Relaxed structures: InMnO3

One point defect at a time was put into InMnO3: O vacancy (4-fold site); Mn vacancy; In-on-Mn antisite. The perfect cell has 30 atoms. Its lattice was held, and the atoms relaxed.

A neutral In-on-Mn antisite in InMnO3 (P63/mmc), 30-atom cell, spin-polarized, not the ground state, relaxed in PBEsol:
{"group": "P-62m", "cell": {"a": 5.813, "c": 11.74}, "sites": [["In", "1a", 0, 0, 0], ["In", "6i", 0, 0.3356, 0.2542], ["Mn", "2c", "1/3", "2/3", 0], ["Mn", "3g", 0, 0.6639, 0.5], ["O", "2e", 0, 0, 0.1772], ["O", "3f", 0, 0.3528, 0], ["O", "3g", 0, 0.3313, 0.5], ["O", "4h", "1/3", "2/3", 0.1639], ["O", "6i", 0, 0.6633, 0.3391]]}
